Relaxed structures: Be12Au

One point defect at a time was put into Be12Au: Be vacancy (site 2 of 3); N interstitial; H interstitial. The perfect cell has 52 atoms. Its lattice was held, and the atoms relaxed.

Be12Au (I4/mmm), relaxed in r2SCAN:
{"group": "I4/mmm", "cell": {"a": 7.321, "c": 4.261}, "sites": [["Au", "2a", 0, 0, 0], ["Be", "8f", 0.25, 0.25, 0.25], ["Be", "8i", 0, 0.3522, 0], ["Be", "8j", 0, 0.2335, 0.5]]}

Be12Au (I4/mmm), relaxed in PBEsol:
{"group": "I4/mmm", "cell": {"a": 7.289, "c": 4.25}, "sites": [["Au", "2a", 0, 0, 0], ["Be", "8f", 0.25, 0.25, 0.25], ["Be", "8i", 0, 0.3518, 0], ["Be", "8j", 0, 0.2335, 0.5]]}

Be12Au (I4/mmm), relaxed in r2SCAN+SOC:
{"group": "I4/mmm", "cell": {"a": 7.313, "c": 4.261}, "sites": [["Au", "2a", 0, 0, 0], ["Be", "8f", 0.25, 0.25, 0.25], ["Be", "8i", 0, 0.3519, 0], ["Be", "8j", 0, 0.2332, 0.5]]}

A neutral Be vacancy (site 2 of 3) in Be12Au (I4/mmm), 52-atom cell, relaxed in r2SCAN:
{"group": "Fmm2", "cell": {"a": 8.521, "b": 14.643, "c": 14.643}, "sites": [["Au", "4a", 0, 0, 0.0036], ["Au", "4a", 0, 0, 0.5006], ["Au", "8b", 0.25, 0.25, 0.2514], ["Be", "4a", 0, 0, 0.3076], ["Be", "4a", 0, 0, 0.6753], ["Be", "4a", 0, 0, 0.8254], ["Be", "8b", 0.25, 0.25, 0.0738], ["Be", "8b", 0.25, 0.25, 0.4264], ["Be", "8c", 0, 0.135, 0.7503], ["Be", "8c", 0, 0.1432, 0.2499], ["Be", "8c", 0, 0.1755, 0.5004], ["Be", "8c", 0, 0.1756, 0.0005], ["Be", "8c", 0, 0.2494, 0.1321], ["Be", "8c", 0, 0.2497, 0.3684], ["Be", "8d", 0.2475, 0, 0.1172], ["Be", "8d", 0.2483, 0, 0.3825], ["Be", "16e", 0.1234, 0.1247, 0.126], ["Be", "16e", 0.1237, 0.1242, 0.3743], ["Be", "16e", 0.1255, 0.1245, 0.8752], ["Be", "16e", 0.126, 0.1247, 0.6256], ["Be", "16e", 0.2486, 0.0754, 0.7499], ["Be", "16e", 0.2493, 0.1151, 0.0006]]}

A neutral Be vacancy (site 2 of 3) in Be12Au (I4/mmm), 52-atom cell, relaxed in PBEsol:
{"group": "Fmm2", "cell": {"a": 8.501, "b": 14.578, "c": 14.578}, "sites": [["Au", "4a", 0, 0, 0.004], ["Au", "4a", 0, 0, 0.5005], ["Au", "8b", 0.25, 0.25, 0.2514], ["Be", "4a", 0, 0, 0.3045], ["Be", "4a", 0, 0, 0.6753], ["Be", "4a", 0, 0, 0.8258], ["Be", "8b", 0.25, 0.25, 0.0741], ["Be", "8b", 0.25, 0.25, 0.4262], ["Be", "8c", 0, 0.1348, 0.7504], ["Be", "8c", 0, 0.144, 0.25], ["Be", "8c", 0, 0.1752, 0.5004], ["Be", "8c", 0, 0.1753, 0.0005], ["Be", "8c", 0, 0.2494, 0.132], ["Be", "8c", 0, 0.2498, 0.3686], ["Be", "8d", 0.2476, 0, 0.1172], ["Be", "8d", 0.2481, 0, 0.3826], ["Be", "16e", 0.1232, 0.1244, 0.1258], ["Be", "16e", 0.1235, 0.1241, 0.3743], ["Be", "16e", 0.1256, 0.1244, 0.8752], ["Be", "16e", 0.1261, 0.1247, 0.6258], ["Be", "16e", 0.2492, 0.0756, 0.75], ["Be", "16e", 0.2495, 0.115, 0.0006]]}

A neutral N interstitial in Be12Au (I4/mmm), 52-atom cell, relaxed in r2SCAN:
{"group": "I4mm", "cell": {"a": 10.354, "c": 8.521}, "sites": [["Au", "2a", 0, 0, 0.1937], ["Au", "2a", 0, 0, 0.7957], ["Au", "4b", 0, 0.5, 0.4969], ["Be", "8c", 0.1105, 0.1105, 0.4983], ["Be", "8c", 0.1207, 0.1207, 0.9994], ["Be", "8c", 0.1731, 0.1731, 0.7459], ["Be", "8c", 0.1761, 0.1761, 0.2496], ["Be", "8d", 0, 0.2472, 0.1286], ["Be", "8d", 0, 0.2491, 0.8742], ["Be", "8d", 0, 0.2545, 0.6248], ["Be", "8d", 0, 0.2607, 0.3774], ["Be", "16e", 0.1148, 0.3838, 0.7496], ["Be", "16e", 0.1749, 0.3251, 0.0019], ["N", "2a", 0, 0, 0.468]]}

A neutral N interstitial in Be12Au (I4/mmm), 52-atom cell, relaxed in PBEsol:
{"group": "I4mm", "cell": {"a": 10.308, "c": 8.501}, "sites": [["Au", "2a", 0, 0, 0.1935], ["Au", "2a", 0, 0, 0.7936], ["Au", "4b", 0, 0.5, 0.4965], ["Be", "8c", 0.1113, 0.1113, 0.4987], ["Be", "8c", 0.1206, 0.1206, 0.999], ["Be", "8c", 0.1728, 0.1728, 0.7454], ["Be", "8c", 0.1757, 0.1757, 0.2496], ["Be", "8d", 0, 0.2471, 0.1286], ["Be", "8d", 0, 0.2496, 0.8745], ["Be", "8d", 0, 0.2542, 0.6251], ["Be", "8d", 0, 0.2605, 0.3777], ["Be", "16e", 0.1148, 0.3838, 0.7497], ["Be", "16e", 0.1746, 0.3254, 0.5025], ["N", "2a", 0, 0, 0.4636]]}

A neutral H interstitial in Be12Au (I4/mmm), 52-atom cell, relaxed in r2SCAN:
{"group": "I4mm", "cell": {"a": 10.354, "c": 8.521}, "sites": [["Au", "2a", 0, 0, 0.2008], ["Au", "2a", 0, 0, 0.7969], ["Au", "4b", 0, 0.5, 0.4993], ["Be", "8c", 0.1122, 0.1122, 0.4991], ["Be", "8c", 0.1204, 0.1204, 0.999], ["Be", "8c", 0.1749, 0.1749, 0.2533], ["Be", "8c", 0.1749, 0.1749, 0.7446], ["Be", "8d", 0, 0.2493, 0.1248], ["Be", "8d", 0, 0.2494, 0.8735], ["Be", "8d", 0, 0.2506, 0.3741], ["Be", "8d", 0, 0.2507, 0.6243], ["Be", "16e", 0.1164, 0.3836, 0.2492], ["Be", "16e", 0.1751, 0.3244, 0.9994], ["H", "2a", 0, 0, 0.4989]]}

A neutral H interstitial in Be12Au (I4/mmm), 52-atom cell, relaxed in PBEsol:
{"group": "I4mm", "cell": {"a": 10.308, "c": 8.501}, "sites": [["Au", "2a", 0, 0, 0.2017], ["Au", "2a", 0, 0, 0.7956], ["Au", "4b", 0, 0.5, 0.4994], ["Be", "8c", 0.1127, 0.1127, 0.4991], ["Be", "8c", 0.1204, 0.1204, 0.9989], ["Be", "8c", 0.1747, 0.1747, 0.2534], ["Be", "8c", 0.1748, 0.1748, 0.7442], ["Be", "8d", 0, 0.2494, 0.1248], ["Be", "8d", 0, 0.2496, 0.8735], ["Be", "8d", 0, 0.2505, 0.3741], ["Be", "8d", 0, 0.2506, 0.6243], ["Be", "16e", 0.1164, 0.3836, 0.2493], ["Be", "16e", 0.1749, 0.3247, 0.9995], ["H", "2a", 0, 0, 0.4987]]}

A neutral H interstitial in Be12Au (I4/mmm), 52-atom cell, relaxed in r2SCAN+SOC:
{"group": "I4mm", "cell": {"a": 10.342, "c": 8.522}, "sites": [["Au", "2a", 0, 0, 0.2009], ["Au", "2a", 0, 0, 0.7971], ["Au", "4b", 0, 0.5, 0.4993], ["Be", "8c", 0.1122, 0.1122, 0.4991], ["Be", "8c", 0.1202, 0.1202, 0.9991], ["Be", "8c", 0.1747, 0.1747, 0.253], ["Be", "8c", 0.1747, 0.1747, 0.7451], ["Be", "8d", 0, 0.2493, 0.1249], ["Be", "8d", 0, 0.2493, 0.8734], ["Be", "8d", 0, 0.2507, 0.3741], ["Be", "8d", 0, 0.2507, 0.6242], ["Be", "16e", 0.1162, 0.3838, 0.2492], ["Be", "16e", 0.1748, 0.3244, 0.9993], ["H", "2a", 0, 0, 0.499]]}
